ScCdPt4 (F-43m)

ScCdPt4 was built from ScMnNi4 (F-43m) by replacing Mn by Cd, then replacing Ni by Pt.

How was it computed?
The geometry is from r2SCAN (our DFT code, 500 eV cutoff) under symmetry constraints. Values from the hybrid HSE06 (our DFT code), PBEsol (our DFT code) and the machine-learned potential MACE-MPA-0 follow a separate relaxation.

Computing times, on virtual CPUs of a shared Intel Xeon server
Method | k-points | One run
r2SCAN (our DFT code) | 9×9×9 | 2.1 min on 1 CPU
PBEsol (our DFT code) | 9×9×9 | 79 s on 1 CPU
r2SCAN (our DFT code, second run) | 9×9×9 | 97 s on 1 CPU
mBEEF (VASP) | 9×9×9 | not given
HSE06 (our DFT code) | 7×7×7 | 2.4 min on 6 CPUs
MACE-MPA-0 | n/a | under 1 s on 1 CPU
One run is the wall time to compute the 6-atom cell from scratch, at fixed geometry with those k-points, plus any analysis of its bands, orbitals and charges, which differs between methods.

A machine-learned potential finds that this structure, once disturbed, distorts and gains at least 22 meV per atom. HSE06 tends to make a metal's bands too wide and its moments too large, so a GGA is often nearer to measurement. The density of states is a broadened average over interpolated bands, and can be 20% or more from the value at the Fermi level itself.

Where are the atoms?
{"space_group": "F-43m (No. 216)", "abc_angstrom": [7.473, 7.473, 7.473], "angles": [90, 90, 90], "sites": [["Sc", "4a", 0, 0, 0], ["Cd", "4c", 0.25, 0.25, 0.25], ["Pt", "16e", 0.1247, 0.1247, 0.6247]]}

What is known of its stability?
At 0 K, r2SCAN finds it unstable, with imaginary vibration at the zone centre (down to 41i cm⁻¹).

What does the calculation predict?
Property | r2SCAN | HSE06 | PBEsol | MACE-MPA-0
Formation energy (eV/atom) | −0.742 | −0.800 | −0.662 | −0.650
Volume per atom (Å³) | 17.39 | 17.31 | 17.09 | 17.68
Bulk modulus (GPa) | n/a | 190 | 197 | 161
Density of states at E_F (states/eV per atom) | 0.36 | 0.33 | 0.39 | n/a
Shear modulus (GPa) | n/a | 62 | 77 | 50
Debye temperature from elasticity (K) | n/a | 263 | 292 | 238
Highest phonon at Γ (cm⁻¹) | 264 | n/a | 271 | 240

It has no band gap in r2SCAN. It has none in HSE06 either.